In2AlGaB2As6 (P1)

This crystal was derived from InGaBP3 (Cm; itself made from GaP by substitution) by replacing 50% of the Ga by Al in an ordered pattern, then replacing P by As.

The geometry is from r2SCAN (our DFT code, 500 eV cutoff). Single-point runs followed with the hybrid HSE06 (VASP). Values from PBEsol (our DFT code) follow a separate relaxation.

Computing times, on virtual CPUs of a shared AMD EPYC server
Method | k-points | One run
r2SCAN (our DFT code) | 5×5×4 | 3.5 min on 1 CPU
PBEsol (our DFT code) | 5×5×4 | 2.1 min on 1 CPU
SCAN+rVV10 (VASP) | 5×5×4 | not given
M06-SX (VASP) | 3×3×2 | not given
HSE06 (VASP) | 3×3×2 | not given
One run is the wall time to compute the 12-atom cell from scratch, at fixed geometry with those k-points, plus any analysis of its bands, orbitals and charges, which differs between methods.

data_In2AlGaB2As6
_symmetry_space_group_name_H-M 'P1'
_symmetry_Int_Tables_number 1
_cell_length_a 6.751
_cell_length_b 6.754
_cell_length_c 6.817
_cell_angle_alpha 100.59
_cell_angle_beta 100.53
_cell_angle_gamma 119.37
loop_
_atom_site_label
_atom_site_fract_x
_atom_site_fract_y
_atom_site_fract_z
B1 0.1702 0.84 0.4963
B2 0.668 0.3391 0.9949
As1 0.6433 0.5951 0.882
As2 0.1432 0.0935 0.3805
As3 0.9158 0.2789 0.9029
As4 0.4167 0.7795 0.4015
As5 0.3094 0.9959 0.8469
As6 0.8102 0.4955 0.3475
Al1 0.0057 0.994 0
Ga1 0.5058 0.4934 0.5007
In1 0.33 0.6725 0.9978
In2 0.8315 0.1726 0.4989

Method | Band gap (eV) | Formation energy (eV/atom) | Volume per atom (Å³) | Bulk modulus (GPa)
r2SCAN | 0.57 | −0.186 | 21.03 | n/a
HSE06 | 0.98 | n/a | n/a | n/a
PBEsol | 0.23 | −0.056 | 20.78 | 78

In r2SCAN the gap is indirect; the valence edge is mainly As p.

At 0 K, r2SCAN finds no imaginary vibration at the zone centre.